Sc3BiN (Pm-3m)

Sc3BiN was built from Sc3InN (Pm-3m) by replacing In by Bi.

We optimised the atoms and lattice with plane-wave r2SCAN in our DFT code, keeping the symmetry. We then ran all-electron LDA+SOC (Elk) on the result. For comparison we relaxed it with the hybrid HSE06 (our DFT code) and PBEsol (our DFT code).

Computing times, on virtual CPUs of a shared AMD EPYC server
Method | k-points | One run
r2SCAN (our DFT code) | 8×8×8 | 20 s on 1 CPU
r2SCAN (VASP) | 8×8×8 | not given
PBEsol (our DFT code) | 8×8×8 | 12 s on 1 CPU
LDA+SOC (Elk) | 8×8×8 | not given
r2SCAN+SOC (VASP) | 8×8×8 | not given
MN15-L (VASP) | 8×8×8 | not given
MS2 (VASP) | 8×8×8 | not given
HSE06 (our DFT code) | 7×7×7 | 34 s on 2 CPUs
HSE06 (VASP) | 8×8×8 | not given
One run is the wall time to compute the 5-atom cell from scratch, at fixed geometry with those k-points, plus any analysis of its bands, orbitals and charges, which differs between methods. HSE06 (VASP) takes its exact exchange from every second k-point along each axis.

HSE06 tends to make a metal's bands too wide and its moments too large, so a GGA is often nearer to measurement. The density of states is a broadened average over interpolated bands, and can be 20% or more from the value at the Fermi level itself.

Formation energy (eV/atom): r2SCAN gives −1.133, HSE06 gives −1.042, PBEsol gives −1.123
Volume per atom (Å³): r2SCAN gives 18.08, HSE06 gives 17.97, PBEsol gives 17.61
Bulk modulus (GPa): r2SCAN gives 107, HSE06 gives 109, PBEsol gives 109
Density of states at E_F (states/eV per atom): r2SCAN gives 0.79, HSE06 gives 0.65, PBEsol gives 0.82, LDA+SOC gives 0.86
Shear modulus (GPa): r2SCAN gives 51, HSE06 gives 54, PBEsol gives 53
Debye temperature from elasticity (K): r2SCAN gives 353, HSE06 gives 361, PBEsol gives 358
Highest phonon at Γ (cm⁻¹): HSE06 gives 453, PBEsol gives 460

It has no band gap in r2SCAN, and the states at the Fermi level are mainly Sc d. It has none in HSE06 either.

At 0 K, PBEsol finds no imaginary vibration at the zone centre, though the machine-learned potential PET-OMat-S finds it unstable, with imaginary vibration in a supercell of 40 atoms (down to 64i cm⁻¹).

The crystal is cubic (Pm-3m). Its primitive cell in POSCAR format:
Sc3BiN
1.0
4.4877 0 0
0 4.4877 0
0 0 4.4877
N Sc Bi
1 3 1
Direct
0.5 0.5 0.5
0 0.5 0.5
0.5 0 0.5
0.5 0.5 0
0 0 0